Crystal record: Mn2RhNiAs2 (Pm)

The starting structure is that of Mn2RhCoAs2 (Pm), with Co replaced by Ni.

Method
VASP relaxed the atoms and the lattice in PBE, with PBE PAW potentials (Mn_pv, Ni_pv, As, Rh_pv), a 520 eV cutoff, Gaussian smearing of 0.1 eV and 4×7×3 k-points along the computed cell's own vectors. The spins are collinear and spin–orbit coupling is left out, so no moment has an orbital part. An atom's moment is the part within a sphere round it, so the atoms' moments needn't add up to the cell's. In a test, such moments on V to Ni lay typically 0.2 to 0.4 μB from measured ordered moments. In a test, a search of spin orders like the one below ended with antiparallel spins for three in four known antiferromagnets, and with parallel ones for seven in eight ferromagnets.

Computing times, on virtual CPUs of a shared server
Method | k-points | Work | Runs | Total CPU time
PBE (VASP) | 4×7×3 | 1 cell of 18 atoms, relaxed | 5 | 4.4 h
A total includes any relaxation, mostly from another method's geometry, and further runs for band edges, spin states, other properties or references, whose cells and meshes can differ.

The PBE formation energy is against the pure elements, each relaxed by the same method, and has no fitted corrections. In a test on known compounds, such values lay typically 0.05 eV per atom from measured enthalpies, and over 0.18 in one case of ten. It doesn't show whether the crystal is stable against other compounds.

Structure
The crystal is monoclinic, Pm (No. 6), with a = 6.298 Å, b = 3.648 Å, c = 11.053 Å, β = 90.5°. These and the sites are of the conventional cell, and the computed one has 18 atoms.

Element | Site | Position | Spin moment in PBE (μB)
Mn | 1b | 0.5897, 1/2, 0.0007 | 3.43
Mn | 1b | 0.0869, 1/2, 0.4977 | 3.28
Mn | 1b | 0.2093, 1/2, 0.2065 | 3.27
Mn | 1b | 0.7050, 1/2, 0.6962 | 3.40
Mn | 1b | 0.7008, 1/2, 0.2991 | 3.31
Mn | 1b | 0.2077, 1/2, 0.8013 | 3.32
Ni | 1a | 0.2640, 0, 0.0024 | −0.04
Ni | 1a | 0.7526, 0, 0.4953 | 0.01
Ni | 1a | 0.3718, 0, 0.3708 | −0.01
As | 1a | 0.0023, 0, 0.3384 | −0.08
As | 1a | 0.4952, 0, 0.8366 | −0.09
As | 1a | 0.4925, 0, 0.1707 | −0.08
As | 1a | 0.9925, 0, 0.6601 | −0.09
As | 1b | 0.0138, 1/2, 0.0024 | −0.09
As | 1b | 0.4989, 1/2, 0.4932 | −0.09
Rh | 1a | 0.8750, 0, 0.8679 | −0.04
Rh | 1a | 0.8707, 0, 0.1322 | −0.03
Rh | 1a | 0.3711, 0, 0.6285 | −0.06

Results
Property | Method and value
Net spin moment of the 18-atom cell | PBE gives 19.55 μB
Formation energy | PBE gives −0.286 eV/atom
Volume | PBE gives 14.11 Å³ per atom

In PBE the state given has parallel spins, and no gap or one of under 0.1 eV. Its spins started with sizes of 4 μB on Mn and 1.5 μB on Ni. The crystal was first relaxed from a start with parallel spins, and two other patterns of signs were then tried at that geometry. The first state is the one given. The nearest other had antiparallel spins that don't cancel, with a net moment of 0.58 μB for this cell, and lay 55 meV per atom of Mn above it. An order that wasn't tried may lie lower. The relaxation kept the symmetry of the atoms and their starting spins. Any distortions of under 0.02 Å were then averaged out.